Relaxed structures: Ta2CrMn2Co

In Ta2CrMn2Co, every Co atom was replaced by Ti, V, Fe or Re. Each began in the structure of Ta2CrMn2Co, and the atoms and the lattice relaxed within its symmetry.

Ta2CrMn2Co (C2/m), relaxed in r2SCAN:
{"group": "C2/m", "cell": {"a": 8.049, "b": 4.735, "c": 4.827, "beta": 122.72}, "sites": [["Co", "2c", 0, 0, 0.5], ["Cr", "2a", 0, 0, 0], ["Mn", "4e", 0.25, 0.25, 0], ["Ta", "4i", 0.1218, 0.5, 0.3629]]}

Ta2CrTiMn2 (C2/m), spin-polarized, relaxed in PBEsol:
{"group": "C2/m", "cell": {"a": 8.366, "b": 4.923, "c": 4.92, "beta": 125.31}, "sites": [["Cr", "2a", 0, 0, 0], ["Mn", "4e", 0.25, 0.25, 0], ["Ta", "4i", 0.1208, 0.5, 0.3669], ["Ti", "2c", 0, 0, 0.5]]}

Ta2CrMn2V (C2/m), spin-polarized, relaxed in PBEsol:
{"group": "C2/m", "cell": {"a": 8.289, "b": 4.929, "c": 4.798, "beta": 125.03}, "sites": [["Cr", "2a", 0, 0, 0], ["Mn", "4f", 0.25, 0.25, 0.5], ["Ta", "4i", 0.1241, 0.5, 0.8749], ["V", "2c", 0, 0, 0.5]]}

Ta2CrMn2Fe (C2/m), spin-polarized, relaxed in PBEsol:
{"group": "C2/m", "cell": {"a": 8.113, "b": 4.783, "c": 4.778, "beta": 123.84}, "sites": [["Cr", "2a", 0, 0, 0], ["Fe", "2c", 0, 0, 0.5], ["Mn", "4e", 0.25, 0.25, 0], ["Ta", "4i", 0.1244, 0.5, 0.3724]]}

Ta2CrMn2Re (C2/m), spin-polarized, relaxed in PBEsol:
{"group": "C2/m", "cell": {"a": 8.374, "b": 4.927, "c": 4.881, "beta": 124.63}, "sites": [["Cr", "2a", 0, 0, 0], ["Mn", "4e", 0.25, 0.25, 0], ["Re", "2c", 0, 0, 0.5], ["Ta", "4i", 0.1251, 0.5, 0.3734]]}

Ta2CrTiMn2 (C2/m), held on the lattice of Ta2CrMn2Co, relaxed in r2SCAN:
{"group": "C2/m", "cell": {"a": 8.05, "b": 4.735, "c": 4.827, "beta": 122.74}, "sites": [["Cr", "2a", 0, 0, 0], ["Mn", "4e", 0.25, 0.25, 0], ["Ta", "4i", 0.1204, 0.5, 0.3627], ["Ti", "2c", 0, 0, 0.5]]}

Ta2CrTiMn2 (C2/m), held on the lattice of Ta2CrMn2Co, relaxed in PBEsol:
{"group": "C2/m", "cell": {"a": 8.039, "b": 4.717, "c": 4.804, "beta": 123.08}, "sites": [["Cr", "2a", 0, 0, 0], ["Mn", "4e", 0.25, 0.25, 0], ["Ta", "4i", 0.1207, 0.5, 0.3638], ["Ti", "2c", 0, 0, 0.5]]}

Ta2CrTiMn2 (C2/m), held on the lattice of Ta2CrMn2Co, relaxed in HSE06:
{"group": "C2/m", "cell": {"a": 7.887, "b": 4.717, "c": 4.855, "beta": 121.68}, "sites": [["Cr", "2a", 0, 0, 0], ["Mn", "4e", 0.25, 0.25, 0], ["Ta", "4i", 0.1165, 0.5, 0.356], ["Ti", "2c", 0, 0, 0.5]]}
